Computed properties of Cs2Hg2Sb2Se3S3 (Cm)

This crystal was built from CsHgSbSe3 (Cmc21) by replacing 50% of the Se by S in an ordered pattern.

VASP relaxed the cell in LDA, with PBE PAW potentials (S, Se, Sb, Cs_sv, Hg), a 450 eV cutoff, Gaussian smearing of 0.02 eV. That geometry also served for the hybrid HSE06@PBE (GPAW). A copy was also relaxed with the machine-learned potential PET-OMat-S.

Computing times, on virtual CPUs of a shared server
Method | k-points | One run
LDA (VASP) | 6×6×2 | not given
LAK (VASP) | 6×6×2 | not given
HSE06@PBE (GPAW) | 3×3×1 | 5 min on 4 CPUs
PET-OMat-S | n/a | under 1 s on 1 CPU
One run is the wall time to compute the 12-atom cell from scratch, at fixed geometry with those k-points, plus any analysis of its bands, orbitals and charges, which differs between methods.

A machine-learned potential finds that this structure, once disturbed, distorts and gains at least 27 meV per atom. The HSE06@PBE k-mesh misses a band edge, which was reached by a step of 0.17 eV along the LDA bands. Spin-orbit coupling is left out of the properties listed below, though the crystal holds Hg. The formation energy's elemental references include the S8 molecule. In LDA, the conduction edge lies off the points of symmetry and was only roughly located, which at times puts the electron mass 10% or more off.

The crystal is monoclinic (Cm). Its primitive cell in POSCAR format:
Cs2Hg2Sb2Se3S3
1.0
0.0571 -7.5998 -2.0685
-0.0571 7.5998 -2.0685
10.985 -0.0844 0
S Se Sb Cs Hg
3 3 2 2 2
Direct
0.6221 0.3779 0.4553
0.6175 0.3825 0.046
0.3811 0.6189 0.9618
0.3749 0.6251 0.5449
0.9371 0.0629 0.2333
0.0641 0.9359 0.7309
0.9973 0.0027 0.0038
0.0062 0.9938 0.502
0.2526 0.7474 0.2433
0.7458 0.2542 0.7678
0.5516 0.4484 0.2554
0.4498 0.5502 0.7559

Method | Band gap (eV) | Formation energy (eV/atom) | Volume per atom (Å³) | Harmonic-mean electron mass (m_e)
LDA | 0.91 | −0.568 | 28.78 | 0.209
HSE06@PBE | 1.65 | n/a | n/a | n/a
PET-OMat-S | n/a | −0.503 | 32.87 | n/a

In LDA the gap is indirect; the valence edge is mainly Se p, S p and Sb s.

At 0 K, PET-OMat-S finds it unstable, with imaginary vibration at the zone centre (down to 112i cm⁻¹).